Crystal record: Li2La (Fd-3m)

The starting structure is that of Li2Ca (Fd-3m), with Ca replaced by La.

Method
VASP relaxed the cell in PBEsol, with PBE PAW potentials (Li_sv, La), a 520 eV cutoff, Gaussian smearing of 0.1 eV. That geometry also served for r2SCAN (Quantum ESPRESSO). A copy was also relaxed with the machine-learned potential SevenNet-l3i5.

Computing times, on virtual CPUs of a shared server
Method | k-points | One run
PBEsol (VASP) | 8×8×8 | not given
r2SCAN (Quantum ESPRESSO) | 8×8×8 | 9.8 min on 4 CPUs
SevenNet-l3i5 | n/a | under 1 s on 1 CPU
One run is the wall time to compute the 6-atom cell from scratch, at fixed geometry with those k-points, plus any analysis of its bands, orbitals and charges, which differs between methods.

The density of states is a broadened average over interpolated bands, and can be 20% or more from the value at the Fermi level itself.

Properties
Property | Method and value
Formation energy (eV/atom) | PBEsol gives 0.125, SevenNet-l3i5 gives 0.082
Volume per atom (Å³) | PBEsol gives 25.28, SevenNet-l3i5 gives 26.24
Bulk modulus (GPa) | SevenNet-l3i5 gives 24
Density of states at E_F (states/eV per atom) | PBEsol gives 1.38, r2SCAN gives 1.23
Shear modulus (GPa) | SevenNet-l3i5 gives 3
Highest phonon at Γ (cm⁻¹) | SevenNet-l3i5 gives 378

It has no band gap in PBEsol. PBE+D3(BJ) in the program GPAW has no result, as it didn't converge within the allowed steps.

Stability
At 0 K, local-orbital WC in the program SIESTA finds no imaginary vibration at the zone centre, though SevenNet-l3i5 finds a vibration that is very soft or unstable. In PBEsol it is unstable against its elements.

Structure
The crystal is cubic (Fd-3m). Its primitive cell in fractional coordinates:
a, b, c = 5.986, 5.986, 5.986 Å; α, β, γ = 60°, 60°, 60°
Li 0.125 0.125 0.625
Li 0.125 0.625 0.125
Li 0.125 0.125 0.125
Li 0.625 0.125 0.125
La 0.75 0.75 0.75
La 0.5 0.5 0.5